Computed properties of K2Li8NbSbO10 (P1)

K2Li8NbSbO10 was derived from KLi4NbO5 (P-1) by replacing 50% of the Nb by Ta in an ordered pattern, then replacing Ta by Sb.

Structure relaxed by PBEsol in the program VASP. Also run on that structure: the hybrid HSE06 (VASP) and r2SCAN (VASP).

Computing times, on virtual CPUs of a shared server
Method | k-points | One run
PBEsol (VASP) | 4×4×3 | 4.2 min on 2 CPUs
r2SCAN (VASP) | 4×4×3 | 4.1 min on 4 CPUs
HSE06 (VASP) | 2×2×2 | 4.2 min on 8 CPUs
One run is the wall time to compute the 22-atom cell from scratch, at fixed geometry with those k-points, plus any analysis of its bands, orbitals and charges, which differs between methods.

The crystal is triclinic (P1). Its primitive cell in fractional coordinates:
a, b, c = 5.792, 5.895, 8.109 Å; α, β, γ = 88.15°, 78.91°, 61.33°
Li 0.3466 0.9964 0.1243
Li 0.6586 0.997 0.8742
Li 0.6136 0.6003 0.8998
Li 0.8824 0.6719 0.6072
Li 0.0883 0.5943 0.8802
Li 0.3959 0.3985 0.0891
Li 0.1189 0.3216 0.3995
Li 0.9068 0.4046 0.1176
O 0.7766 0.2344 0.9757
O 0.5228 0.8279 0.7165
O 0.2176 0.7775 0.0147
O 0.2598 0.2455 0.9533
O 0.4836 0.1735 0.2788
O 0.9432 0.6867 0.3516
O 0.0167 0.8483 0.714
O 0.7417 0.7539 0.0479
O 0.0593 0.3136 0.6472
O 0.9851 0.1455 0.2828
K 0.6132 0.2414 0.5848
K 0.3735 0.7736 0.4293
Sb 0.1428 0.0549 0.8162
Nb 0.8528 0.9387 0.1951

Band gap (eV): PBEsol gives 3.62, HSE06 gives 5.38, r2SCAN gives 4.27
Formation energy (eV/atom): PBEsol gives −2.104
Volume per atom (Å³): PBEsol gives 10.81
Harmonic-mean electron mass (m_e): PBEsol gives 0.828, r2SCAN gives 1.087

In PBEsol the gap is direct; the valence edge is mainly O p. The machine-learned potential PET-OMat-S has no result, as its relaxation didn't settle in 90 steps.